Relaxed structures: GeSi3C4

One point defect at a time was put into GeSi3C4: C vacancy (site 4 of 4); Ge vacancy. The perfect cell has 32 atoms. Its lattice was held, and the atoms relaxed.

A neutral C vacancy (site 4 of 4) in GeSi3C4 (P3m1), 32-atom cell, relaxed in PBE (GPAW):
{"group": "P3m1", "cell": {"a": 6.28, "c": 10.282}, "sites": [["C", "1a", 0, 0, 0.4908], ["C", "1b", "1/3", "2/3", 0.248], ["C", "1c", "2/3", "1/3", 0.7575], ["C", "3d", 0.0004, 0.5002, 0.492], ["C", "3d", 0.0035, 0.5018, 0.9999], ["C", "3d", 0.1659, 0.3318, 0.7594], ["C", "3d", 0.3335, 0.1668, 0.2467], ["Ge", "1c", "2/3", "1/3", 0.5613], ["Ge", "3d", 0.1661, 0.3321, 0.5624], ["Si", "1a", 0, 0, 0.307], ["Si", "1a", 0, 0, 0.828], ["Si", "1b", "1/3", "2/3", 0.0628], ["Si", "3d", 0.0006, 0.5003, 0.8157], ["Si", "3d", 0.3428, 0.1714, 0.0606], ["Si", "3d", 0.5001, 0.0002, 0.3082]]}

A neutral Ge vacancy in GeSi3C4 (P3m1), 32-atom cell, spin-polarized, relaxed in PBE (GPAW):
{"group": "P3m1", "cell": {"a": 6.28, "c": 10.282}, "sites": [["C", "1a", 0, 0, 0.7711], ["C", "1b", "1/3", "2/3", 0.0025], ["C", "1b", "1/3", "2/3", 0.4916], ["C", "1c", "2/3", "1/3", 0.2427], ["C", "3d", 0.0007, 0.5004, 0.7588], ["C", "3d", 0.1667, 0.3334, 0.2483], ["C", "3d", 0.3331, 0.1665, 0.0013], ["C", "3d", 0.3599, 0.1799, 0.4878], ["Ge", "3d", 0.0055, 0.5028, 0.5657], ["Si", "1b", "1/3", "2/3", 0.3083], ["Si", "1b", "1/3", "2/3", 0.8182], ["Si", "1c", "2/3", "1/3", 0.0595], ["Si", "3d", 0.1664, 0.3329, 0.0621], ["Si", "3d", 0.3322, 0.1661, 0.8148], ["Si", "3d", 0.334, 0.167, 0.3068]]}
